Relaxed structures: HfZrGeSiO8

In HfZrGeSiO8, every Si atom was replaced by Ti or Sn. Each began in the structure of HfZrGeSiO8, and the atoms and the lattice relaxed within its symmetry.

HfZrGeTiO8 (I-4), relaxed in PBE (VASP):
{"group": "I-4", "cell": {"a": 4.945, "c": 10.569}, "sites": [["Ge", "2c", 0, 0.5, 0.25], ["Hf", "2d", 0, 0.5, 0.75], ["O", "8g", 0.1769, 0.7197, 0.9156], ["O", "8g", 0.1847, 0.2449, 0.3337], ["Ti", "2a", 0, 0, 0], ["Zr", "2b", 0, 0, 0.5]]}

HfZrGeSnO8 (I-4), relaxed in PBE (VASP):
{"group": "I-4", "cell": {"a": 5.021, "c": 10.652}, "sites": [["Ge", "2c", 0, 0.5, 0.25], ["Hf", "2d", 0, 0.5, 0.75], ["O", "8g", 0.1888, 0.702, 0.9114], ["O", "8g", 0.1981, 0.261, 0.3348], ["Sn", "2a", 0, 0, 0], ["Zr", "2b", 0, 0, 0.5]]}

HfZrGeTiO8 (I-4), held on the lattice of HfZrGeSiO8, relaxed in PBE (VASP):
{"group": "I-4", "cell": {"a": 4.832, "c": 10.61}, "sites": [["Ge", "2c", 0, 0.5, 0.25], ["Hf", "2d", 0, 0.5, 0.75], ["O", "8g", 0.18, 0.7211, 0.9141], ["O", "8g", 0.1879, 0.2471, 0.3352], ["Ti", "2a", 0, 0, 0], ["Zr", "2b", 0, 0, 0.5]]}
